Relaxed structures: VTaO4

One point defect at a time was put into VTaO4: V vacancy; Ta interstitial; F interstitial. The perfect cell has 36 atoms. Its lattice was held, and the atoms relaxed.

VTaO4 (C2/m), spin-polarized, relaxed in HSE06:
{"group": "C2/m", "cell": {"a": 12.594, "b": 3.83, "c": 6.647, "beta": 107.66}, "sites": [["O", "4i", 0.0537, 0, 0.8664], ["O", "4i", 0.1353, 0.5, 0.2038], ["O", "4i", 0.1392, 0, 0.5092], ["O", "4i", 0.2453, 0.5, 0.8577], ["Ta", "4i", 0.1036, 0, 0.2238], ["V", "4i", 0.1991, 0, 0.8089]]}

VTaO4 (started in C2/m), spin-polarized, relaxed in PBEsol (doubtful: it relaxed to a cell whose proportions differ from the given one's by over 8%):
{"group": "P-1", "cell": {"a": 3.844, "b": 6.542, "c": 6.557, "alpha": 107.03, "beta": 90.0, "gamma": 107.09}, "sites": [["O", "2i", 0.0555, 0.1113, 0.8651], ["O", "2i", 0.1419, 0.2839, 0.5164], ["O", "2i", 0.2582, 0.5162, 0.1504], ["O", "2i", 0.3647, 0.7296, 0.7998], ["Ta", "2i", 0.104, 0.2076, 0.2234], ["V", "2i", 0.2018, 0.4037, 0.8136]]}

A neutral V vacancy in VTaO4 (C2/m), 36-atom cell, spin-polarized, relaxed in HSE06:
35
Lattice="2.0159 -3.8301 -6.3335 -4.2813 1.915 -6.3329 6.2972 5.7451 -0.0007" pbc="T T T"
O -1.028 0.026 -11.377
V 1.087 0.039 -11.439
Ta -1.422 -1.924 -11.192
O 1.35 3.73 -9.653
O 1.226 0.021 -9.533
O 4.744 3.77 -9.486
Ta 1.138 3.797 -7.857
Ta 1.193 -0.012 -7.724
O 0.687 1.939 -7.582
O 0.969 -1.894 -7.526
V -1.419 1.826 -7.506
O -3.301 1.843 -7.266
O -0.933 3.812 -7.281
O 3.014 0.091 -7.186
O -0.917 0.184 -7.227
O 5.449 1.776 -7.196
O 2.843 3.81 -7.082
O 1.075 0.042 -5.476
O 7.317 1.864 -5.52
O 4.912 0.027 -5.411
O -1.394 1.963 -5.435
O 1.007 3.859 -5.318
V 5.444 2.016 -5.236
O 5.061 3.705 -5.211
V -0.894 0.001 -5.136
Ta 2.83 3.818 -5.138
O 3.381 5.679 -5.069
O 3.324 1.943 -5.022
Ta 2.882 0.006 -4.894
O -0.773 0.047 -3.251
O 2.758 0.036 -3.059
O 2.723 3.822 -3.032
V 2.961 3.845 -1.378
O 4.944 3.782 -1.362
Ta 5.404 5.822 -1.432

A neutral V vacancy in VTaO4 (C2/m), 36-atom cell, spin-polarized, relaxed in PBEsol (doubtful: it relaxed to a cell whose proportions differ from the given one's by over 8%):
35
Lattice="2.0052 -3.8444 -6.2432 -4.2476 1.9222 -6.2391 6.2528 5.7666 -0.0041" pbc="T T T"
O -0.973 0.021 -11.271
V 1.085 0.006 -11.243
Ta -1.378 -1.93 -11.035
O 1.332 3.782 -9.516
O 1.178 0.028 -9.444
O 4.739 3.827 -9.319
Ta 1.147 3.833 -7.701
Ta 1.086 -0.039 -7.576
O 0.927 -1.915 -7.456
V 4.899 0.029 -7.498
O 0.677 1.949 -7.481
V -1.377 1.916 -7.419
O -3.267 1.87 -7.244
O -0.915 0.148 -7.058
O 2.97 0.073 -7.116
O 5.321 1.763 -7.096
O -0.96 3.854 -7.148
O 2.843 3.819 -6.973
O 7.295 1.899 -5.456
O 1.041 0.011 -5.366
O 4.938 -0.03 -5.334
O -1.326 1.969 -5.325
O 0.961 3.849 -5.219
V -0.914 -0.108 -5.104
V 5.395 2.033 -5.148
O 5.127 3.828 -5.127
O 3.35 1.94 -4.986
Ta 2.821 3.84 -4.962
O 3.341 5.725 -5.036
Ta 2.89 0.008 -4.872
O -0.793 0.039 -3.257
O 2.786 0.02 -3.033
O 2.744 3.835 -3.028
Ta 5.371 5.805 -1.416
O 4.932 3.816 -1.323

A neutral V vacancy in VTaO4 (C2/m), 36-atom cell, spin-polarized, relaxed in r2SCAN:
35
Lattice="2.0275 -3.8307 -6.3198 -4.2864 1.9154 -6.3129 6.3139 5.7461 -0.0068" pbc="T T T"
O -1.024 0.025 -11.361
V 1.108 0.035 -11.405
Ta -1.406 -1.919 -11.156
O 1.372 3.725 -9.617
O 1.225 0.032 -9.523
O 4.789 3.765 -9.447
Ta 1.158 3.799 -7.821
Ta 1.18 -0.012 -7.701
O 0.962 -1.898 -7.516
V -1.416 1.853 -7.484
O 0.698 1.937 -7.547
O -3.309 1.848 -7.263
O -0.939 3.811 -7.259
O 3.013 0.093 -7.179
O -0.918 0.171 -7.181
O 5.464 1.785 -7.201
O 2.873 3.811 -7.069
O 1.064 0.03 -5.451
O 7.357 1.853 -5.518
O 4.932 0.015 -5.421
O -1.383 1.976 -5.401
O 1.014 3.873 -5.306
V 5.47 2.014 -5.217
O 5.091 3.729 -5.183
V -0.905 -0.033 -5.129
Ta 2.851 3.816 -5.111
O 3.418 5.695 -5.086
O 3.338 1.941 -5.018
Ta 2.889 0.006 -4.898
O -0.77 0.036 -3.271
O 2.782 0.025 -3.057
O 2.727 3.829 -3.046
O 4.96 3.785 -1.367
V 2.959 3.857 -1.362
Ta 5.418 5.815 -1.437

A neutral Ta interstitial in VTaO4 (C2/m), 36-atom cell, spin-polarized, relaxed in HSE06:
37
Lattice="2.0159 -3.8301 -6.3335 -4.2813 1.915 -6.3329 6.2972 5.7451 -0.0007" pbc="T T T"
V 1.126 -0.054 -11.273
Ta -1.377 -1.919 -11.182
O -1.008 0.033 -11.083
O 1.251 3.84 -9.583
O 4.673 3.826 -9.416
O 1.787 -0.558 -9.349
O 0.78 1.847 -7.793
Ta 1.067 3.845 -7.827
Ta 1.074 -0.038 -7.654
O 0.588 -1.918 -7.489
V 4.939 0.048 -7.529
V -1.352 1.862 -7.502
V 4.818 3.854 -7.511
O 5.363 1.996 -7.334
O -0.915 -0.062 -7.215
O 2.896 3.91 -7.21
O 2.955 -0.373 -7.149
O 1.11 0.021 -5.581
O 7.458 1.828 -5.589
O 1.021 3.856 -5.63
O 4.927 -0.025 -5.4
O -1.42 1.811 -5.403
O 4.872 3.94 -5.399
O 3.264 1.921 -5.325
V 5.421 1.955 -5.192
Ta 2.814 3.82 -5.06
V -0.814 0 -5.023
Ta 2.976 0.018 -4.993
O 3.254 5.704 -4.845
O 2.488 0.406 -3.2
O 2.469 3.431 -3.226
O -0.322 0.418 -3.106
Ta 1.361 1.91 -2.39
O 5.029 3.904 -1.464
Ta 5.359 5.788 -1.332
O 3.234 1.914 -1.215
O 0.945 0.436 -0.882

A neutral Ta interstitial in VTaO4 (C2/m), 36-atom cell, spin-polarized, relaxed in PBEsol:
37
Lattice="2.0052 -3.8444 -6.2432 -4.2476 1.9222 -6.2391 6.2528 5.7666 -0.0041" pbc="T T T"
V 1.124 -0.012 -11.079
Ta -1.346 -1.898 -11.017
O -0.965 0.057 -10.944
O 1.193 3.816 -9.532
O 1.77 -0.573 -9.299
O 4.724 3.842 -9.228
O 0.768 1.861 -7.65
Ta 1.048 3.845 -7.724
Ta 1.022 -0.055 -7.571
V 4.93 0.014 -7.428
V -1.309 1.882 -7.362
O 0.563 -1.944 -7.319
O 5.273 1.919 -7.27
V 4.812 3.834 -7.334
O 2.956 -0.375 -7.104
O -1 -0.019 -7.141
O 2.863 3.877 -7.127
O 1.086 0.02 -5.502
O 7.353 1.87 -5.469
O 0.964 3.904 -5.526
O 4.941 -0.026 -5.351
O -1.353 1.948 -5.323
O 3.295 1.93 -5.256
V 5.366 1.954 -5.167
O 4.902 3.892 -5.249
Ta 2.814 3.849 -5.003
V -0.843 0.047 -4.928
Ta 2.914 0.039 -4.912
O 3.265 5.745 -4.862
O 2.473 3.436 -3.153
O 2.524 0.347 -3.077
O -0.23 0.511 -3.067
Ta 1.294 1.907 -2.394
O 4.992 3.906 -1.474
Ta 5.329 5.8 -1.32
O 3.153 1.913 -1.152
O 0.977 0.369 -0.846

A neutral Ta interstitial in VTaO4 (C2/m), 36-atom cell, spin-polarized, relaxed in r2SCAN:
37
Lattice="2.0275 -3.8307 -6.3198 -4.2864 1.9154 -6.3129 6.3139 5.7461 -0.0068" pbc="T T T"
V 1.157 -0.029 -11.267
Ta -1.379 -1.899 -11.135
O -0.981 0.049 -11.067
O 1.27 3.811 -9.616
O 1.727 -0.523 -9.385
O 4.772 3.829 -9.356
O 0.768 1.856 -7.762
Ta 1.113 3.83 -7.832
Ta 1.059 -0.047 -7.651
V 4.964 0.013 -7.52
V -1.351 1.874 -7.467
O 0.622 -1.935 -7.379
O 5.374 1.915 -7.35
V 4.898 3.808 -7.427
O -0.952 -0.027 -7.252
O 2.968 -0.348 -7.18
O 2.903 3.862 -7.195
O 1.117 0.051 -5.566
O 1.007 3.869 -5.612
O 7.446 1.851 -5.539
O 4.952 -0.033 -5.414
O -1.419 1.922 -5.401
O 4.902 3.899 -5.357
O 3.314 1.923 -5.283
V 5.425 1.957 -5.218
V -0.838 0.044 -4.999
Ta 2.938 0.029 -4.972
Ta 2.825 3.833 -5.046
O 3.275 5.724 -4.891
O 2.525 0.333 -3.151
O 2.478 3.466 -3.205
O -0.291 0.493 -3.076
Ta 1.332 1.903 -2.421
O 5.047 3.882 -1.482
Ta 5.4 5.772 -1.333
O 3.233 1.903 -1.209
O 0.961 0.343 -0.862

A neutral F interstitial in VTaO4 (C2/m), 36-atom cell, spin-polarized, relaxed in HSE06:
37
Lattice="2.0159 -3.8301 -6.3335 -4.2813 1.915 -6.3329 6.2972 5.7451 -0.0007" pbc="T T T"
O -0.989 0.031 -11.426
Ta -1.388 -1.93 -11.31
O 1.18 0.108 -9.601
O 1.359 3.73 -9.565
O 4.785 3.804 -9.505
Ta 1.291 -0.139 -7.819
Ta 1.164 3.788 -7.763
O 0.672 -1.985 -7.651
V -1.296 1.844 -7.654
V 4.693 -0.067 -7.598
O 0.63 1.853 -7.606
V 4.914 3.757 -7.582
O -0.845 -0.045 -7.294
O 5.407 1.863 -7.251
O -0.916 3.764 -7.29
O -3.291 1.819 -7.222
O 2.961 3.743 -7.18
O 2.925 0.568 -6.952
O 1.088 -0.123 -5.465
O 4.907 -0.023 -5.484
O -1.342 1.9 -5.508
O 7.389 1.883 -5.539
O 1.064 3.798 -5.502
O 4.936 3.791 -5.46
V -0.868 -0.042 -5.178
V -0.889 3.817 -5.176
V 5.449 1.887 -5.139
O 3.341 5.741 -5.139
Ta 2.878 0.041 -4.973
Ta 2.872 3.841 -4.923
O 3.345 1.923 -4.758
O -0.729 -0.047 -3.269
O 2.719 4.046 -3.148
O 2.708 -0.066 -2.999
F 0.956 2.552 -1.957
Ta 5.461 5.668 -1.458
O 4.994 3.766 -1.339

A neutral F interstitial in VTaO4 (C2/m), 36-atom cell, spin-polarized, relaxed in PBEsol (doubtful: it relaxed to a cell whose proportions differ from the given one's by over 8%):
37
Lattice="2.0052 -3.8444 -6.2432 -4.2476 1.9222 -6.2391 6.2528 5.7666 -0.0041" pbc="T T T"
O -0.963 0.017 -11.319
Ta -1.382 -1.915 -11.14
O 1.192 0.057 -9.512
O 1.341 3.773 -9.476
O 4.753 3.818 -9.306
Ta 1.309 -0.133 -7.687
Ta 1.145 3.772 -7.649
O 0.655 -2.014 -7.522
V 4.661 -0.099 -7.481
O 0.689 1.855 -7.515
V -1.314 1.836 -7.427
V 4.916 3.778 -7.448
O -0.826 -0.078 -7.224
O 5.323 1.855 -7.177
O -0.928 3.804 -7.206
O -3.287 1.786 -7.107
O 2.974 3.793 -7.091
O 2.964 0.612 -6.915
O 1.068 -0.099 -5.436
O 4.911 -0.008 -5.36
O 7.298 1.892 -5.43
O 1.035 3.833 -5.425
O -1.299 1.923 -5.348
O 4.947 3.815 -5.342
V -0.864 -0.029 -5.139
V 5.378 1.906 -5.079
V -0.903 3.858 -5.106
O 3.345 5.777 -5.057
Ta 2.858 3.87 -4.871
Ta 2.866 0.046 -4.848
O 3.339 1.97 -4.767
O -0.723 -0.055 -3.275
O 2.694 4.011 -3.063
O 2.728 -0.058 -3.007
F 0.956 2.514 -1.871
Ta 5.395 5.664 -1.445
O 4.895 3.775 -1.321

A neutral F interstitial in VTaO4 (C2/m), 36-atom cell, spin-polarized, relaxed in r2SCAN:
37
Lattice="2.0275 -3.8307 -6.3198 -4.2864 1.9154 -6.3129 6.3139 5.7461 -0.0068" pbc="T T T"
O -0.979 0.021 -11.419
Ta -1.385 -1.925 -11.277
O 1.197 0.091 -9.597
O 1.362 3.731 -9.557
O 4.815 3.81 -9.458
Ta 1.317 -0.139 -7.791
Ta 1.173 3.782 -7.739
O 0.692 -1.992 -7.63
V 4.691 -0.082 -7.584
V -1.305 1.839 -7.592
O 0.65 1.848 -7.592
V 4.941 3.763 -7.564
O -0.838 -0.078 -7.293
O -0.916 3.787 -7.281
O -3.298 1.808 -7.2
O 5.42 1.872 -7.247
O 2.987 3.746 -7.172
O 2.951 0.59 -6.963
O 1.099 -0.119 -5.479
O 4.924 -0.012 -5.457
O -1.327 1.898 -5.485
O 7.412 1.881 -5.525
O 1.072 3.807 -5.496
O 4.964 3.794 -5.437
V -0.862 -0.046 -5.161
V -0.901 3.831 -5.158
V 5.457 1.893 -5.127
O 3.36 5.747 -5.125
Ta 2.883 0.042 -4.928
Ta 2.877 3.845 -4.914
O 3.356 1.94 -4.766
O -0.722 -0.044 -3.279
O 2.72 4.044 -3.126
O 2.711 -0.069 -3.023
F 0.972 2.531 -1.94
Ta 5.478 5.663 -1.457
O 5.009 3.768 -1.345
